Relaxed structures: WMoO6

In WMoO6, every W atom was replaced by Cr, Te or Re. Each began in the structure of WMoO6, and the atoms and the lattice relaxed within its symmetry.

ReMoO6 (P4/mmm), relaxed in PBE (VASP):
{"group": "P4/mmm", "cell": {"a": 5.383, "c": 3.802}, "sites": [["Mo", "1a", 0, 0, 0], ["O", "1b", 0, 0, 0.5], ["O", "1d", 0.5, 0.5, 0.5], ["O", "4j", 0.2523, 0.2523, 0], ["Re", "1c", 0.5, 0.5, 0]]}
